Relaxed structures: Ba4As3

One point defect at a time was put into Ba4As3: Ba vacancy; As vacancy; O interstitial. The perfect cell has 28 atoms. Its lattice was held, and the atoms relaxed.

Ba4As3 (I-43d), relaxed in PBEsol (Quantum ESPRESSO):
{"group": "I-43d", "cell": {"a": 9.83}, "sites": [["As", "12b", 0, 0.25, 0.875], ["Ba", "16c", 0.0709, 0.4291, 0.5709]]}

A neutral Ba vacancy in Ba4As3 (I-43d), 28-atom cell, relaxed in PBEsol (Quantum ESPRESSO):
{"group": "R3", "cell": {"a": 13.902, "c": 17.027}, "sites": [["As", "9b", 0.0407, 0.2048, 0.7093], ["As", "9b", 0.0434, 0.8313, 0.9633], ["As", "9b", 0.0487, 0.8254, 0.4676], ["As", "9b", 0.0522, 0.2249, 0.1939], ["Ba", "3a", 0, 0, 0.0807], ["Ba", "3a", 0, 0, 0.5685], ["Ba", "3a", 0, 0, 0.8243], ["Ba", "9b", 0.1161, 0.3847, 0.5656], ["Ba", "9b", 0.1202, 0.737, 0.3108], ["Ba", "9b", 0.1207, 0.7396, 0.8091], ["Ba", "9b", 0.1487, 0.4195, 0.0491]]}

A neutral As vacancy in Ba4As3 (I-43d), 28-atom cell, relaxed in PBEsol (Quantum ESPRESSO):
{"group": "P-4", "cell": {"a": 9.83, "c": 9.83}, "sites": [["As", "1c", 0.5, 0.5, 0], ["As", "2g", 0, 0.5, 0.76], ["As", "4h", 0.124, 0.7575, 0.1416], ["As", "4h", 0.2407, 0.3671, 0.381], ["Ba", "4h", 0.0782, 0.8111, 0.8252], ["Ba", "4h", 0.0832, 0.6632, 0.4525], ["Ba", "4h", 0.1805, 0.4374, 0.0618], ["Ba", "4h", 0.3184, 0.4325, 0.6984]]}

A neutral O interstitial in Ba4As3 (I-43d), 28-atom cell, relaxed in PBEsol (Quantum ESPRESSO):
29
Lattice="0 9.8304 0 9.8304 0 0 0 0 -9.8304" pbc="T T T"
As 7.472 1.195 -9.779
O 3.359 2.659 -9.438
Ba 0.868 0.813 -9.166
Ba 8.882 4.26 -9.095
As 0.067 7.387 -8.629
Ba 3.207 6.727 -8.003
Ba 6.741 8.047 -8.024
As 6.121 4.902 -7.341
As 3.798 9.751 -7.279
Ba 3.231 3.095 -6.845
Ba 6.747 1.739 -6.608
As 0.07 2.476 -6.158
Ba 9.204 5.622 -5.607
Ba 0.761 9.156 -5.62
As 2.531 6.132 -4.895
As 7.456 8.591 -4.872
Ba 5.678 5.588 -4.176
Ba 4.302 9.128 -4.174
As 4.975 2.444 -3.658
Ba 1.813 3.187 -3.28
Ba 8.149 1.753 -3.09
As 1.314 0.078 -2.47
As 8.695 4.897 -2.442
Ba 1.814 6.792 -1.807
Ba 8.129 8.04 -1.719
As 4.992 7.251 -1.195
Ba 4.359 0.553 -0.649
Ba 5.39 4.086 -0.633
As 2.115 3.996 -0.021
